Relaxed structures: Ta2CN

The C and N atoms of Ta2CN were arranged in different patterns on the sites that they share. All patterns used one cell of 16 atoms with 8 of these sites, and the atoms and the lattice relaxed.

Ta2CN (Imm2), Imm2 order with 62% unlike pairs, relaxed in PBEsol:
{"group": "Imm2", "cell": {"a": 2.976, "b": 11.421, "c": 5.146}, "sites": [["C", "4d", 0, 0.1254, 0.6667], ["N", "4d", 0, 0.3753, 0.6668], ["Ta", "2a", 0, 0, 0.9974], ["Ta", "2b", 0, 0.5, 0.0006], ["Ta", "4d", 0, 0.2505, 0.0009]]}

Ta2CN (Imm2), Imm2 order with 75% unlike pairs, relaxed in PBEsol:
{"group": "Imm2", "cell": {"a": 2.976, "b": 5.711, "c": 5.146}, "sites": [["C", "2a", 0, 0, 0.6625], ["N", "2b", 0, 0.5, 0.6707], ["Ta", "4d", 0, 0.2509, 0]]}

Ta2CN (Cm), relaxed in PBEsol:
{"group": "Cm", "cell": {"a": 5.948, "b": 11.423, "c": 5.944, "beta": 119.97}, "sites": [["C", "2a", 0.2067, 0.5, 0.6642], ["C", "2a", 0.2095, 0, 0.1703], ["C", "4b", 0.2073, 0.2503, 0.165], ["N", "2a", 0.2057, 0, 0.6633], ["N", "2a", 0.2101, 0.5, 0.1713], ["N", "4b", 0.2084, 0.2496, 0.6673], ["Ta", "4b", 0.3731, 0.375, 0.4988], ["Ta", "4b", 0.3745, 0.1245, 0.4987], ["Ta", "4b", 0.3749, 0.1256, 0.002], ["Ta", "4b", 0.3754, 0.3751, 0.0005]]}

Ta2CN (P-6m2), relaxed in PBEsol:
{"group": "P-6m2", "cell": {"a": 2.974, "c": 5.709}, "sites": [["C", "1f", "2/3", "1/3", 0.5], ["N", "1e", "2/3", "1/3", 0], ["Ta", "2h", "1/3", "2/3", 0.2527]]}
